Relaxed structures: Sc6Bi2SbSe3

In Sc6Bi2SbSe3, every Se atom was replaced by S or Te. Each began in the structure of Sc6Bi2SbSe3, and the atoms and the lattice relaxed within its symmetry.

Sc6Bi2SbS3 (C2/m), relaxed in PBEsol:
{"group": "C2/m", "cell": {"a": 6.619, "b": 11.464, "c": 6.963, "beta": 108.48}, "sites": [["Bi", "4g", 0, 0.3335, 0], ["S", "2d", 0, 0.5, 0.5], ["S", "4h", 0, 0.1681, 0.5], ["Sb", "2a", 0, 0, 0], ["Sc", "4i", 0.2315, 0, 0.7083], ["Sc", "8j", 0.2384, 0.3356, 0.7084]]}

Sc6Bi2SbTe3 (C2/m), relaxed in PBEsol:
{"group": "C2/m", "cell": {"a": 7.167, "b": 12.414, "c": 7.168, "beta": 109.44}, "sites": [["Bi", "4g", 0, 0.3344, 0], ["Sb", "2a", 0, 0, 0], ["Sc", "4i", 0.2422, 0, 0.7512], ["Sc", "8j", 0.2446, 0.1632, 0.2456], ["Te", "2d", 0, 0.5, 0.5], ["Te", "4h", 0, 0.1696, 0.5]]}

Sc6Bi2SbS3 (C2/m), held on the lattice of Sc6Bi2SbSe3, relaxed in r2SCAN:
{"group": "C2/m", "cell": {"a": 6.962, "b": 12.06, "c": 7.061, "beta": 109.21}, "sites": [["Bi", "4g", 0, 0.3333, 0], ["S", "2d", 0, 0.5, 0.5], ["S", "4h", 0, 0.1676, 0.5], ["Sb", "2a", 0, 0, 0], ["Sc", "4i", 0.2331, 0, 0.7173], ["Sc", "8j", 0.2416, 0.3363, 0.716]]}

Sc6Bi2SbS3 (C2/m), held on the lattice of Sc6Bi2SbSe3, relaxed in PBEsol:
{"group": "C2/m", "cell": {"a": 6.848, "b": 11.862, "c": 7.011, "beta": 109.02}, "sites": [["Bi", "4g", 0, 0.3333, 0], ["S", "2d", 0, 0.5, 0.5], ["S", "4h", 0, 0.1679, 0.5], ["Sb", "2a", 0, 0, 0], ["Sc", "4i", 0.2315, 0, 0.7113], ["Sc", "8j", 0.2395, 0.336, 0.7103]]}
